Relaxed structures from a DFT study of Ba on In's site in InAs (F-43m)

They can include metastable forms and reference structures, such as a clean host or a free molecule. Learned potentials proposed many of the starting structures, and made any amorphous part.

A periodic cell (As27BaIn26, charge +1), relaxed in HSE06:
54
Lattice="9.1235 0 -9.1235 0 9.1235 -9.1235 9.1235 9.1235 0" pbc="T T T"
As 10.381 10.43 -16.96
As 13.523 13.414 -16.757
As 15.855 16.433 -15.873
In 12.068 9.244 -15.328
In 8.989 6.017 -14.871
As 13.999 16.478 -14.021
As 10.62 7.684 -13.69
As 13.658 10.555 -13.684
As 10.638 13.593 -13.741
As 7.686 10.872 -13.554
As 16.738 13.412 -13.54
In 12.144 6.153 -12.167
In 12.177 12.127 -12.197
In 9.105 9.149 -12.13
In 15.301 9.241 -12.091
In 15.281 15.077 -12.123
As 11.056 16.759 -11.064
As 10.657 4.545 -10.679
As 7.609 7.577 -10.66
As 4.67 10.706 -10.724
As 13.718 13.593 -10.659
As 13.668 7.679 -10.641
As 10.601 10.721 -10.622
As 7.652 13.984 -10.528
As 16.927 10.433 -10.406
In 3.182 6.156 -9.259
In 6.211 3.004 -9.211
In 6.112 9.142 -9.161
In 9.124 6.037 -9.142
In 12.114 9.15 -9.125
In 9.097 12.27 -9.107
In 14.86 6.014 -9.011
Ba 8.917 16.947 -8.942
As 13.533 10.875 -7.707
As 10.511 13.989 -7.665
As 7.586 4.574 -7.604
As 10.643 7.578 -7.63
As 4.561 7.678 -7.629
As 7.626 10.667 -7.634
In 9.192 3 -6.231
In 12.106 5.954 -6.177
In 6.032 0.626 -6.053
In 2.944 3.316 -6.147
In 6.101 6.177 -6.112
In 9.154 9.139 -6.121
In 6.053 12.082 -6.07
As 10.72 10.697 -4.68
As 4.564 4.686 -4.58
As 7.619 7.674 -4.572
In 3.364 0.142 -3.365
In 9.253 6.155 -3.192
In 6.135 3.316 -2.96
In 9.196 11.943 -2.896
In 2.877 2.827 -0.088

A periodic cell (As27BaIn26, net moment 1 μB), relaxed in HSE06:
54
Lattice="9.1235 0 -9.1235 0 9.1235 -9.1235 9.1235 9.1235 0" pbc="T T T"
As 10.446 10.485 -16.894
As 13.537 13.518 -16.732
As 16.013 16.2 -16.033
In 12.095 9.232 -15.293
In 15.184 12.145 -15.198
In 9.085 5.979 -14.984
As 10.659 13.623 -13.772
As 13.757 16.729 -13.779
As 10.634 7.656 -13.698
As 13.669 10.604 -13.691
As 7.64 10.769 -13.652
As 16.715 13.53 -13.564
In 6.099 6.082 -12.182
In 12.153 6.135 -12.165
In 9.108 9.159 -12.165
In 12.176 12.166 -12.191
In 15.272 9.236 -12.115
In 9.123 2.925 -12.047
As 10.997 16.617 -11.009
As 10.645 4.569 -10.661
As 7.604 7.616 -10.663
As 4.609 10.728 -10.676
As 13.75 13.633 -10.681
As 13.685 7.656 -10.647
As 10.63 10.692 -10.645
As 7.648 13.85 -10.615
As 16.864 10.511 -10.475
In 6.181 3.027 -9.195
In 3.179 6.105 -9.217
In 6.097 9.167 -9.161
In 14.959 5.962 -9.1
In 9.128 6.091 -9.141
In 12.153 9.159 -9.122
In 9.118 12.231 -9.127
Ba 8.9 17.142 -8.973
As 13.637 10.778 -7.661
As 10.601 13.857 -7.664
As 7.603 4.592 -7.616
As 10.649 7.617 -7.62
As 4.563 7.673 -7.628
As 7.613 10.682 -7.624
In 9.175 3.01 -6.203
In 6.047 0.272 -6.068
In 3.016 3.201 -6.128
In 12.163 6.076 -6.114
In 6.109 6.169 -6.114
In 9.153 9.168 -6.106
As 4.572 4.664 -4.586
As 7.621 7.673 -4.571
As 10.665 10.731 -4.622
In 3.19 0.148 -3.204
In 9.209 6.096 -3.192
In 6.112 3.196 -3.029
In 2.897 2.911 -0.017

A periodic cell (As27BaIn26, charge -1), relaxed in HSE06:
54
Lattice="9.1235 0 -9.1235 0 9.1235 -9.1235 9.1235 9.1235 0" pbc="T T T"
As 10.485 10.512 -16.885
As 13.565 13.633 -16.72
As 16.179 16.184 -16.172
In 12.121 9.262 -15.254
In 15.202 12.243 -15.194
In 12.21 15.289 -15.164
In 9.154 6.033 -15.056
As 10.655 13.639 -13.802
As 10.663 7.674 -13.677
As 7.631 10.732 -13.691
As 13.685 10.686 -13.687
As 13.678 16.909 -13.694
As 16.724 13.66 -13.581
In 9.112 9.18 -12.161
In 12.177 12.241 -12.169
In 15.159 15.302 -12.218
In 9.067 3.025 -12.063
In 12.157 6.141 -12.14
In 15.253 9.271 -12.117
As 11.15 16.235 -11.145
As 7.593 7.645 -10.655
As 13.794 13.658 -10.654
As 10.64 4.597 -10.633
As 13.693 7.674 -10.647
As 4.556 10.731 -10.617
As 10.653 10.701 -10.648
As 7.608 13.749 -10.642
As 16.871 10.559 -10.499
In 6.186 3.027 -9.182
In 12.049 2.995 -9.067
In 3.196 6.035 -9.105
In 15.047 6.009 -9.133
In 9.124 6.133 -9.123
In 6.087 9.18 -9.136
In 12.169 9.182 -9.103
In 9.129 12.214 -9.118
Ba 9.054 17.247 -9.142
As 7.616 4.597 -7.606
As 10.653 7.647 -7.594
As 4.572 7.672 -7.587
As 7.599 10.702 -7.595
As 13.697 10.741 -7.632
As 10.651 13.753 -7.605
In 9.184 2.999 -6.194
In 6.094 0.127 -6.095
In 3.053 3.107 -6.073
In 6.109 6.141 -6.09
In 9.144 9.183 -6.079
As 4.566 4.638 -4.558
As 7.601 7.674 -4.554
As 10.617 10.741 -4.553
In 9.119 6.015 -3.198
In 3.031 0.128 -3.035
In 6.078 3.103 -3.045

A periodic cell (As27BaIn26, charge +1), relaxed in DD-RSH-CAM:
54
Lattice="9.1235 0 -9.1235 0 9.1235 -9.1235 9.1235 9.1235 0" pbc="T T T"
As 10.362 10.41 -16.977
As 13.516 13.405 -16.76
As 15.857 16.439 -15.875
In 12.061 9.251 -15.335
In 8.985 6.019 -14.869
As 14.002 16.484 -14.025
As 10.623 7.688 -13.696
As 13.659 10.549 -13.685
As 10.634 13.589 -13.741
As 7.691 10.878 -13.549
As 16.741 13.404 -13.533
In 12.146 6.156 -12.169
In 12.178 12.124 -12.199
In 9.106 9.148 -12.131
In 15.307 9.248 -12.085
In 15.278 15.076 -12.124
As 11.055 16.773 -11.064
As 10.66 4.546 -10.681
As 7.607 7.576 -10.66
As 4.672 10.708 -10.725
As 13.718 13.589 -10.655
As 13.674 7.682 -10.644
As 10.6 10.722 -10.621
As 7.656 13.995 -10.523
As 16.942 10.413 -10.387
In 3.181 6.16 -9.259
In 6.218 2.996 -9.214
In 6.112 9.142 -9.16
In 9.124 6.035 -9.142
In 12.115 9.149 -9.127
In 9.097 12.273 -9.107
In 14.858 6.016 -9.008
Ba 8.915 16.933 -8.94
As 13.528 10.881 -7.712
As 10.506 14.001 -7.668
As 7.584 4.572 -7.602
As 10.643 7.577 -7.629
As 4.558 7.681 -7.626
As 7.626 10.669 -7.634
In 9.195 2.991 -6.239
In 2.939 3.323 -6.153
In 12.107 5.953 -6.174
In 6.032 0.635 -6.053
In 6.1 6.178 -6.11
In 9.153 9.139 -6.12
In 6.052 12.084 -6.069
As 10.722 10.699 -4.682
As 4.564 4.683 -4.58
As 7.616 7.677 -4.568
In 3.374 0.146 -3.374
In 9.253 6.158 -3.191
In 6.14 3.323 -2.955
In 9.199 11.932 -2.887
In 2.868 2.815 -0.09

A periodic cell (As27BaIn26, net moment 1 μB), relaxed in DD-RSH-CAM:
54
Lattice="9.1235 0 -9.1235 0 9.1235 -9.1235 9.1235 9.1235 0" pbc="T T T"
As 10.38 10.447 -16.948
As 13.51 13.489 -16.73
As 15.978 16.162 -15.999
In 12.07 9.255 -15.32
In 15.174 12.142 -15.19
In 9.083 5.971 -14.965
As 10.655 13.616 -13.773
As 13.779 16.733 -13.8
As 10.64 7.664 -13.708
As 13.664 10.583 -13.691
As 7.65 10.779 -13.652
As 16.719 13.507 -13.545
In 12.161 6.148 -12.169
In 9.113 9.158 -12.17
In 12.182 12.162 -12.197
In 15.222 15.202 -12.18
In 15.296 9.262 -12.092
As 10.985 16.657 -10.997
As 10.652 4.575 -10.666
As 7.605 7.618 -10.665
As 4.615 10.737 -10.678
As 13.747 13.63 -10.677
As 13.701 7.662 -10.649
As 10.632 10.693 -10.648
As 7.654 13.871 -10.608
As 16.916 10.478 -10.412
In 6.199 3.026 -9.199
In 3.18 6.122 -9.223
In 6.098 9.17 -9.161
In 14.934 5.946 -9.092
In 9.128 6.09 -9.14
In 12.158 9.159 -9.127
In 9.119 12.231 -9.129
Ba 8.876 17.072 -8.943
As 13.636 10.789 -7.674
As 10.593 13.877 -7.674
As 7.599 4.599 -7.61
As 10.65 7.621 -7.621
As 4.559 7.686 -7.624
As 7.612 10.688 -7.622
In 9.18 3.003 -6.222
In 6.076 0.289 -6.101
In 3.013 3.217 -6.142
In 12.16 6.075 -6.111
In 6.106 6.184 -6.11
In 9.152 9.171 -6.104
As 4.575 4.665 -4.588
As 7.618 7.685 -4.562
As 10.67 10.741 -4.629
In 3.211 0.157 -3.222
In 9.217 6.108 -3.195
In 6.125 3.21 -3.026
In 0.01 2.903 -2.901
In 2.869 2.886 -0.024

A periodic cell (As27BaIn26, charge -1), relaxed in DD-RSH-CAM:
54
Lattice="9.1235 0 -9.1235 0 9.1235 -9.1235 9.1235 9.1235 0" pbc="T T T"
As 10.445 10.468 -16.924
As 13.541 13.62 -16.712
As 16.156 16.151 -16.144
In 12.11 9.278 -15.264
In 15.201 12.247 -15.191
In 12.217 15.304 -15.152
In 9.159 6.027 -15.034
As 10.657 13.626 -13.824
As 10.668 7.685 -13.675
As 7.633 10.741 -13.693
As 13.685 10.684 -13.685
As 13.674 16.951 -13.697
As 16.718 13.655 -13.562
In 9.109 9.186 -12.16
In 12.178 12.247 -12.171
In 15.145 15.321 -12.231
In 12.159 6.149 -12.137
In 15.267 9.289 -12.102
In 9.06 3.018 -12.041
As 11.193 16.184 -11.189
As 7.591 7.648 -10.657
As 13.812 13.655 -10.658
As 10.64 4.602 -10.63
As 13.697 7.684 -10.646
As 4.554 10.739 -10.613
As 10.652 10.707 -10.648
As 7.606 13.763 -10.639
As 16.914 10.52 -10.455
In 6.207 3.019 -9.188
Ba 9.067 17.156 -9.153
In 12.026 2.98 -9.063
In 3.217 6.031 -9.099
In 15.021 5.999 -9.128
In 9.126 6.141 -9.121
In 6.089 9.186 -9.139
In 12.168 9.189 -9.103
In 9.128 12.219 -9.12
As 7.617 4.602 -7.606
As 4.573 7.684 -7.583
As 10.655 7.654 -7.591
As 7.6 10.708 -7.595
As 13.698 10.755 -7.638
As 10.648 13.765 -7.607
In 9.185 2.984 -6.218
In 6.113 0.139 -6.119
In 3.052 3.116 -6.074
In 6.109 6.15 -6.089
In 9.144 9.19 -6.078
As 4.567 4.646 -4.558
As 10.61 10.756 -4.551
As 7.599 7.685 -4.55
In 9.115 6.003 -3.221
In 3.006 0.14 -3.016
In 6.078 3.108 -3.044

A periodic cell (As27BaIn26, atomic moments summing to 0.6 μB), relaxed in r2SCAN+rVV10:
54
Lattice="9.1235 0 -9.1235 0 9.1235 -9.1235 9.1235 9.1235 0" pbc="T T T"
As 10.446 10.485 -16.894
As 13.537 13.518 -16.732
As 16.013 16.2 -16.033
In 12.095 9.232 -15.293
In 15.184 12.145 -15.198
In 9.085 5.979 -14.984
As 10.659 13.623 -13.772
As 13.757 16.729 -13.779
As 10.634 7.656 -13.698
As 13.669 10.604 -13.691
As 7.64 10.769 -13.652
As 16.715 13.53 -13.564
In 6.099 6.082 -12.182
In 12.153 6.135 -12.165
In 9.108 9.159 -12.165
In 12.176 12.166 -12.191
In 15.272 9.236 -12.115
In 9.123 2.925 -12.047
As 10.997 16.617 -11.009
As 10.645 4.569 -10.661
As 7.604 7.616 -10.663
As 4.609 10.728 -10.676
As 13.75 13.633 -10.681
As 13.685 7.656 -10.647
As 10.63 10.692 -10.645
As 7.648 13.85 -10.615
As 16.864 10.511 -10.475
In 6.181 3.027 -9.195
In 3.179 6.105 -9.217
In 6.097 9.167 -9.161
In 14.959 5.962 -9.1
In 9.128 6.091 -9.141
In 12.153 9.159 -9.122
In 9.118 12.231 -9.127
Ba 8.9 17.142 -8.973
As 13.637 10.778 -7.661
As 10.601 13.857 -7.664
As 7.603 4.592 -7.616
As 10.649 7.617 -7.62
As 4.563 7.673 -7.628
As 7.613 10.682 -7.624
In 9.175 3.01 -6.203
In 6.047 0.272 -6.068
In 3.016 3.201 -6.128
In 12.163 6.076 -6.114
In 6.109 6.169 -6.114
In 9.153 9.168 -6.106
As 4.572 4.664 -4.586
As 7.621 7.673 -4.571
As 10.665 10.731 -4.622
In 3.19 0.148 -3.204
In 9.209 6.096 -3.192
In 6.112 3.196 -3.029
In 2.897 2.911 -0.017
